Relaxed structures: Ga2GeS

In Ga2GeS, one Ge atom in 8 was replaced by Si or As. All runs used one cell of 32 atoms, in which the atoms and the lattice relaxed.

Si substituting for Ge in Ga2GeS (I-42d), 1 in 8, relaxed in r2SCAN (VASP):
{"group": "I-4", "cell": {"a": 7.889, "c": 22.616}, "sites": [["Ga", "8g", 0.0027, 0.2538, 0.187], ["Ga", "8g", 0.0029, 0.7556, 0.4383], ["Ga", "8g", 0.003, 0.7527, 0.9375], ["Ga", "8g", 0.0035, 0.2526, 0.6876], ["Ge", "2a", 0, 0, 0], ["Ge", "2c", 0, 0.5, 0.25], ["Ge", "2d", 0, 0.5, 0.75], ["Ge", "8g", 0.2491, 0.7503, 0.3753], ["S", "4e", 0, 0, 0.2494], ["S", "4f", 0, 0.5, 0.0001], ["S", "8g", 0.2492, 0.7505, 0.6247], ["Si", "2b", 0, 0, 0.5]]}

Si substituting for Ge in Ga2GeS (I-42d), 1 in 8, relaxed in PBEsol (GPAW):
{"group": "I-4", "cell": {"a": 7.915, "c": 22.644}, "sites": [["Ga", "8g", 0.0019, 0.7543, 0.4381], ["Ga", "8g", 0.0021, 0.2527, 0.1872], ["Ga", "8g", 0.0022, 0.7519, 0.9375], ["Ga", "8g", 0.0024, 0.2519, 0.6876], ["Ge", "2a", 0, 0, 0], ["Ge", "2c", 0, 0.5, 0.25], ["Ge", "2d", 0, 0.5, 0.75], ["Ge", "8g", 0.2492, 0.7503, 0.3753], ["S", "4e", 0, 0, 0.2496], ["S", "4f", 0, 0.5, 0.0001], ["S", "8g", 0.2494, 0.7504, 0.6248], ["Si", "2b", 0, 0, 0.5]]}

Si substituting for Ge in Ga2GeS (I-42d), 1 in 8, relaxed in BEEF-vdW (VASP):
{"group": "I-4", "cell": {"a": 8.054, "c": 23.1}, "sites": [["Ga", "8g", 0.0023, 0.2539, 0.1869], ["Ga", "8g", 0.0024, 0.7525, 0.9375], ["Ga", "8g", 0.0034, 0.2525, 0.6876], ["Ga", "8g", 0.004, 0.7566, 0.4385], ["Ge", "2a", 0, 0, 0], ["Ge", "2c", 0, 0.5, 0.25], ["Ge", "2d", 0, 0.5, 0.75], ["Ge", "8g", 0.2496, 0.7503, 0.3754], ["S", "4e", 0, 0, 0.2493], ["S", "4f", 0, 0.5, 0.0001], ["S", "8g", 0.2487, 0.2487, 0.3755], ["Si", "2b", 0, 0, 0.5]]}

As substituting for Ge in Ga2GeS (I-42d), 1 in 8, relaxed in r2SCAN (VASP):
{"group": "I-4", "cell": {"a": 7.927, "c": 22.684}, "sites": [["As", "2b", 0, 0, 0.5], ["Ga", "8g", 0.0013, 0.2517, 0.6883], ["Ga", "8g", 0.0017, 0.7542, 0.9374], ["Ga", "8g", 0.0037, 0.2547, 0.1871], ["Ga", "8g", 0.0054, 0.7479, 0.4363], ["Ge", "2a", 0, 0, 0], ["Ge", "2c", 0, 0.5, 0.25], ["Ge", "2d", 0, 0.5, 0.75], ["Ge", "8g", 0.2471, 0.2528, 0.6254], ["S", "4e", 0, 0, 0.2491], ["S", "4f", 0, 0.5, 0.5006], ["S", "8g", 0.248, 0.249, 0.3759]]}

As substituting for Ge in Ga2GeS (I-42d), 1 in 8, relaxed in PBEsol (GPAW):
{"group": "I-4", "cell": {"a": 7.95, "c": 22.703}, "sites": [["As", "2b", 0, 0, 0.5], ["Ga", "8g", 0.0005, 0.7493, 0.6883], ["Ga", "8g", 0.0008, 0.7532, 0.9374], ["Ga", "8g", 0.0025, 0.2538, 0.1871], ["Ga", "8g", 0.0057, 0.747, 0.4363], ["Ge", "2a", 0, 0, 0], ["Ge", "2c", 0, 0.5, 0.25], ["Ge", "2d", 0, 0.5, 0.75], ["Ge", "8g", 0.2465, 0.7468, 0.8743], ["S", "4e", 0, 0, 0.249], ["S", "4f", 0, 0.5, 0.5006], ["S", "8g", 0.2478, 0.2493, 0.3759]]}

As substituting for Ge in Ga2GeS (I-42d), 1 in 8, relaxed in BEEF-vdW (VASP):
{"group": "I-4", "cell": {"a": 8.098, "c": 23.194}, "sites": [["As", "2b", 0, 0, 0.5], ["Ga", "8g", 0.0006, 0.2518, 0.688], ["Ga", "8g", 0.0014, 0.754, 0.9375], ["Ga", "8g", 0.0039, 0.2541, 0.1873], ["Ga", "8g", 0.0057, 0.7477, 0.4364], ["Ge", "2a", 0, 0, 0], ["Ge", "2c", 0, 0.5, 0.25], ["Ge", "2d", 0, 0.5, 0.75], ["Ge", "8g", 0.2468, 0.7472, 0.8745], ["S", "4e", 0, 0, 0.2495], ["S", "4f", 0, 0.5, 0.5008], ["S", "8g", 0.2477, 0.2495, 0.3761]]}
